Relaxed structures: LiMnS2

Films of LiMnS2 with (11-20) faces were cut to different thicknesses. Each has the bulk's composition, and bare surfaces. Indices refer to the conventional cell of the ordered crystal (R-3m). On the cubic axes of the simpler crystal in which Li and Mn aren't told apart, (11-20) is of the type {110}. The in-plane lattice was held at the bulk's, and all atoms relaxed.

The (11-20) surface of LiMnS2 (R-3m), 3.5 Å film, spin-polarized, not the ground state, relaxed in PBE (GPAW):
8
Lattice="6.3674 0.0011 0 -1.9564 5.7903 0 0 0 14.7657" pbc="T T F"
S 6.138 0.275 6.394
S 2.439 2.616 6.39
Li 0.114 4.347 6.773
Mn 4.288 1.446 7.154
Mn 3.306 4.341 7.611
Li 1.113 1.439 7.993
S 5.155 3.172 8.375
S 1.456 5.512 8.372

The (11-20) surface of LiMnS2 (R-3m), 5.3 Å film, spin-polarized, not the ground state, relaxed in PBE (GPAW):
12
Lattice="6.3674 0.0011 0 -1.9564 5.7903 0 0 0 16.527" pbc="T T F"
S 6.102 0.005 6.533
S 2.469 2.886 6.532
Li 0.131 4.335 6.572
Mn 4.285 1.445 6.742
Li 1.103 1.445 8.263
S 5.284 3.04 8.263
Mn 3.308 4.34 8.263
S 1.332 5.641 8.264
Mn 4.287 1.445 9.785
S 6.104 0.005 9.995
S 2.471 2.885 9.994
Li 0.118 4.345 9.955

The (11-20) surface of LiMnS2 (R-3m), 7.0 Å film, spin-polarized, not the ground state, relaxed in PBE (GPAW):
16
Lattice="6.3674 0.0011 0 -1.9564 5.7903 0 0 0 18.2882" pbc="T T F"
S 2.455 2.896 6.434
S 4.16 5.783 6.434
Mn 4.286 1.444 6.846
Li 0.127 4.337 6.757
Li 1.103 1.443 7.965
Mn 3.308 4.34 8.04
S 5.239 2.988 8.384
S 1.376 5.691 8.385
S 6.218 0.093 9.904
S 2.355 2.796 9.904
Mn 4.286 1.444 10.248
Li 0.124 4.34 10.324
Mn 3.308 4.339 11.442
Li 1.1 1.446 11.531
S 3.434 0 11.854
S 5.139 2.888 11.854
